Relaxed structures: AgSb3

One point defect at a time was put into AgSb3: Ag vacancy; N interstitial. The perfect cell has 52 atoms. Its lattice was held, and the atoms relaxed.

A neutral Ag vacancy in AgSb3 (R-3m), 52-atom cell, relaxed in r2SCAN:
{"group": "R-3", "cell": {"a": 15.174, "c": 20.586}, "sites": [["Ag", "18f", 0.0265, 0.4366, 0.6668], ["Ag", "18f", 0.0525, 0.8725, 0.3329], ["Sb", "3b", 0, 0, 0.5], ["Sb", "6c", 0, 0, 0.2594], ["Sb", "18f", 0.0213, 0.4358, 0.1683], ["Sb", "18f", 0.0228, 0.4346, 0.4087], ["Sb", "18f", 0.0248, 0.4368, 0.9253], ["Sb", "18f", 0.0512, 0.8698, 0.0795], ["Sb", "18f", 0.0524, 0.873, 0.8341], ["Sb", "18f", 0.0566, 0.8769, 0.5923]]}

A neutral Ag vacancy in AgSb3 (R-3m), 52-atom cell, relaxed in PBEsol:
{"group": "R-3", "cell": {"a": 15.095, "c": 20.156}, "sites": [["Ag", "18f", 0.0262, 0.5899, 0.6668], ["Ag", "18f", 0.0511, 0.1794, 0.3336], ["Sb", "3b", 0, 0, 0.5], ["Sb", "6c", 0, 0, 0.2599], ["Sb", "18f", 0.0203, 0.5853, 0.1695], ["Sb", "18f", 0.0253, 0.5898, 0.4073], ["Sb", "18f", 0.0256, 0.5894, 0.9264], ["Sb", "18f", 0.0505, 0.1774, 0.0743], ["Sb", "18f", 0.0518, 0.1789, 0.8341], ["Sb", "18f", 0.052, 0.1796, 0.5929]]}

A neutral N interstitial in AgSb3 (R-3m), 52-atom cell, relaxed in r2SCAN:
{"group": "R3", "cell": {"a": 15.174, "c": 20.586}, "sites": [["Ag", "3a", 0, 0, 0.0603], ["Ag", "9b", 0.0319, 0.44, 0.6612], ["Ag", "9b", 0.0515, 0.8729, 0.3292], ["Ag", "9b", 0.1092, 0.7446, 0.6618], ["Ag", "9b", 0.183, 0.0575, 0.6646], ["N", "3a", 0, 0, 0.9481], ["Sb", "3a", 0, 0, 0.2513], ["Sb", "3a", 0, 0, 0.4977], ["Sb", "3a", 0, 0, 0.7384], ["Sb", "9b", 0.0264, 0.4275, 0.9222], ["Sb", "9b", 0.0272, 0.4356, 0.1618], ["Sb", "9b", 0.0273, 0.4349, 0.405], ["Sb", "9b", 0.0534, 0.8685, 0.8264], ["Sb", "9b", 0.059, 0.8764, 0.5935], ["Sb", "9b", 0.0603, 0.8576, 0.0752], ["Sb", "9b", 0.0957, 0.7414, 0.4066], ["Sb", "9b", 0.1012, 0.7395, 0.9201], ["Sb", "9b", 0.1047, 0.7393, 0.168], ["Sb", "9b", 0.1544, 0.0442, 0.9226], ["Sb", "9b", 0.1757, 0.044, 0.4095], ["Sb", "9b", 0.1797, 0.0498, 0.1649]]}

A neutral N interstitial in AgSb3 (R-3m), 52-atom cell, relaxed in PBEsol:
{"group": "R3", "cell": {"a": 15.095, "c": 20.156}, "sites": [["Ag", "3a", 0, 0, 0.9348], ["Ag", "9b", 0.0287, 0.5868, 0.673], ["Ag", "9b", 0.06, 0.1842, 0.3348], ["Ag", "9b", 0.1073, 0.3661, 0.6728], ["Ag", "9b", 0.1772, 0.1267, 0.6704], ["N", "3a", 0, 0, 0.047], ["Sb", "3a", 0, 0, 0.2634], ["Sb", "3a", 0, 0, 0.5043], ["Sb", "3a", 0, 0, 0.7464], ["Sb", "9b", 0.0194, 0.5912, 0.9283], ["Sb", "9b", 0.0277, 0.5931, 0.4112], ["Sb", "9b", 0.0338, 0.5936, 0.1639], ["Sb", "9b", 0.0445, 0.1558, 0.0759], ["Sb", "9b", 0.047, 0.18, 0.5937], ["Sb", "9b", 0.0503, 0.1792, 0.8369], ["Sb", "9b", 0.0964, 0.3599, 0.4088], ["Sb", "9b", 0.1011, 0.36, 0.9307], ["Sb", "9b", 0.1015, 0.358, 0.1706], ["Sb", "9b", 0.1797, 0.1193, 0.4064], ["Sb", "9b", 0.1845, 0.1315, 0.1733], ["Sb", "9b", 0.1876, 0.7243, 0.5926]]}
